Relaxed structures: HfO2

The crystal structure of HfO2 was changed from Pca21 to P42/nmc, P21/c or fluorite. The composition was held, and the atoms and the lattice relaxed within each structure's symmetry.

HfO2 (Pca21), relaxed in LAK (VASP):
{"group": "Pca2_1", "cell": {"a": 5.278, "b": 5.04, "c": 5.078}, "sites": [["Hf", "4a", 0.0316, 0.2654, 0.2382], ["O", "4a", 0.1361, 0.0646, 0.8849], ["O", "4a", 0.225, 0.5348, 0.49]]}

HfO2 (Fm-3m), unstable to distortion according to a learned potential, relaxed in LAK (VASP):
{"group": "Fm-3m", "cell": {"a": 5.071}, "sites": [["Hf", "4a", 0, 0, 0], ["O", "8c", 0.25, 0.25, 0.25]]}
